Zn2Sn2Bi3As (C2)

This crystal was modelled from Zn2Sn2P3As (C2) by replacing P by Bi.

Our DFT code relaxed the cell in PBEsol, with our DFT code's soft PAW datasets, plane waves to 420 eV, Gaussian smearing of 0.1 eV. A copy was also relaxed with the machine-learned potential PET-MAD-S 1.6 and r2SCAN (our DFT code).

Computing times, on virtual CPUs of a shared AMD EPYC server
Method | k-points | One run
PBEsol (our DFT code) | 7×7×7 | 2.8 min on 1 CPU
r2SCAN (our DFT code) | 7×7×7 | 2.8 min on 1 CPU
HISS (our DFT code) | 7×7×7 | 79 s on 12 CPUs
HSE06 (VASP) | 6×6×6 | not given
PET-MAD-S 1.6 | n/a | under 1 s on 1 CPU
One run is the wall time to compute the 8-atom cell from scratch, at fixed geometry with those k-points, plus any analysis of its bands, orbitals and charges, which differs between methods. HSE06 (VASP) takes its exact exchange from every second k-point along each axis.

The density of states is a broadened average over interpolated bands, and can be 20% or more from the value at the Fermi level itself.

Property | Method and value
Formation energy (eV/atom) | PBEsol gives 0.058, PET-MAD-S 1.6 gives −0.017, r2SCAN gives −0.014
Volume per atom (Å³) | PBEsol gives 31.55, PET-MAD-S 1.6 gives 32.06, r2SCAN gives 32.06
Bulk modulus (GPa) | PET-MAD-S 1.6 gives 42, r2SCAN gives 44
Density of states within 0.4 eV of E_F (states/eV per atom) | PBEsol gives 0.12, r2SCAN gives 0.08
Shear modulus (GPa) | PET-MAD-S 1.6 gives 21, r2SCAN gives 22
Debye temperature from elasticity (K) | PET-MAD-S 1.6 gives 182, r2SCAN gives 186

It has no band gap in PBEsol.

At 0 K, PBEsol finds no imaginary vibration at the zone centre. In PBEsol it is unstable against its elements.

The crystal is monoclinic (C2). Its primitive cell in fractional coordinates:
a, b, c = 7.787, 7.787, 6.273 Å; α, β, γ = 114.32°, 114.32°, 48.02°
Bi 0.2159 0.7841 0.5
Bi 0.0029 0.4991 0.7919
Bi 0.5009 0.9971 0.2081
Zn 0.0871 0.1386 0.8948
Zn 0.8614 0.9129 0.1052
As 0.7548 0.2452 0
Sn 0.6324 0.6139 0.3658
Sn 0.3861 0.3676 0.6342